Relaxed structures: Cu3TaSe4

In Cu3TaSe4, every Se atom was replaced by S or Te. Each began in the structure of Cu3TaSe4, and the atoms and the lattice relaxed within its symmetry.

Cu3TaS4 (P-43m), held on the lattice of Cu3TaSe4, relaxed in PBE (VASP):
{"group": "P-43m", "cell": {"a": 5.738}, "sites": [["Cu", "3d", 0, 0, 0.5], ["S", "4e", 0.2332, 0.2332, 0.7668], ["Ta", "1a", 0, 0, 0]]}
